Relaxed structures: Pb4SSeTe2

The amount of Cl in Pb4SSeTe2 was varied, by putting it in place of one S atom in cells of 64 and 32 atoms. In each cell the atoms and the lattice relaxed.

Cl substituting for S in Pb4SSeTe2 (Fmmm), 12.5% Cl, relaxed in PBE:
{"group": "I222", "cell": {"a": 12.806, "b": 17.909, "c": 17.935}, "sites": [["Cl", "2b", 0, 0.5, 0.5], ["Pb", "4e", 0.2287, 0, 0], ["Pb", "4f", 0.2495, 0.5, 0], ["Pb", "8k", 0.0056, 0.1283, 0.8845], ["Pb", "8k", 0.0059, 0.3773, 0.1147], ["Pb", "8k", 0.0059, 0.1225, 0.6144], ["Pb", "8k", 0.0067, 0.367, 0.3812], ["Pb", "8k", 0.2489, 0.2508, 0.0001], ["Pb", "8k", 0.2491, 0.2418, 0.7496], ["Pb", "8k", 0.2499, 0.4917, 0.2502], ["S", "2a", 0, 0, 0], ["S", "2c", 0, 0, 0.5], ["S", "2d", 0, 0.5, 0], ["S", "4g", 0, 0.2493, 0], ["S", "4h", 0, 0.25, 0.5], ["Se", "8k", 0.2484, 0.1251, 0.8802], ["Se", "8k", 0.2499, 0.1249, 0.6199], ["Te", "4i", 0, 0, 0.2498], ["Te", "4j", 0, 0.5, 0.2504], ["Te", "8k", 0.0011, 0.2497, 0.2502], ["Te", "8k", 0.2489, 0.3753, 0.6284], ["Te", "8k", 0.2498, 0.375, 0.8709]]}

Cl substituting for S in Pb4SSeTe2 (Fmmm), 25% Cl, relaxed in PBE:
{"group": "C222", "cell": {"a": 12.832, "b": 17.922, "c": 8.985}, "sites": [["Cl", "2c", 0, 0.5, 0.5], ["Pb", "4e", 0.2485, 0, 0], ["Pb", "4f", 0.2294, 0, 0.5], ["Pb", "4k", 0.25, 0.25, 0.5171], ["Pb", "4k", 0.25, 0.25, 0.9834], ["Pb", "8l", 0.0057, 0.1155, 0.752], ["Pb", "8l", 0.0064, 0.3809, 0.7611], ["S", "2a", 0, 0, 0], ["S", "2b", 0, 0.5, 0], ["S", "2d", 0, 0, 0.5], ["Se", "8l", 0.2486, 0.12, 0.7501], ["Te", "4g", 0, 0.2503, 0], ["Te", "4h", 0, 0.2502, 0.5], ["Te", "8l", 0.2493, 0.3715, 0.2505]]}
